Cubic VAg3 from first principles

The starting structure is that of VZn3 (Pm-3m), with Zn replaced by Ag.

Method
PBE: plane-wave DFT (Quantum ESPRESSO), gave the structure
MACE-MPA-0: machine-learned potential, relaxed for itself
LDA (VWN): all-electron DFT (FLEUR), at the PBE geometry

Computing times, on virtual CPUs of a shared server
Method | k-points | One run
PBE (Quantum ESPRESSO) | 9×9×9 | 90 s on 4 CPUs
LDA (VWN) (FLEUR) | 9×9×9 | not given
MACE-MPA-0 | n/a | under 1 s on 1 CPU
One run is the wall time to compute the 4-atom cell from scratch, at fixed geometry with those k-points, plus any analysis of its bands, orbitals and charges, which differs between methods.

The density of states is a broadened average over interpolated bands, and can be 20% or more from the value at the Fermi level itself. The Fermi velocity is from interpolated bands, which at times puts it 10 to 20% too low. Bulk VAg3 was computed with parallel spins. At its relaxed geometry under PBE, the lower of two antiparallel starts ends within 15 meV per magnetic atom, so the true order is left open.

Properties
Property | Method and value
Formation energy (eV/atom) | PBE gives 0.331, MACE-MPA-0 gives 0.369
Spin moment per atom (μB) | PBE gives 0.88, LDA (VWN) gives 0.85
Volume per atom (Å³) | PBE gives 17.62, MACE-MPA-0 gives 17.67
Bulk modulus (GPa) | MACE-MPA-0 gives 73
Density of states at E_F (states/eV per atom) | PBE gives 0.70, LDA (VWN) gives 0.76
Shear modulus (GPa) | MACE-MPA-0 gives 22
Debye temperature from elasticity (K) | MACE-MPA-0 gives 204
Highest phonon at Γ (cm⁻¹) | MACE-MPA-0 gives 142
Mean Fermi velocity (10⁵ m/s) | PBE gives 3.4, LDA (VWN) gives 3.3

It has no band gap in PBE, and the states at the Fermi level are mainly V d.

Stability
At 0 K, PBE in the program GPAW finds no imaginary vibration at the zone centre. In PBE it is unstable against its elements.

Structure
data_VAg3
_symmetry_space_group_name_H-M 'Pm-3m'
_symmetry_Int_Tables_number 221
_cell_length_a 4.131
_cell_length_b 4.131
_cell_length_c 4.131
_cell_angle_alpha 90
_cell_angle_beta 90
_cell_angle_gamma 90
loop_
_atom_site_label
_atom_site_fract_x
_atom_site_fract_y
_atom_site_fract_z
V1 0 0 0
Ag1 0 0.5 0.5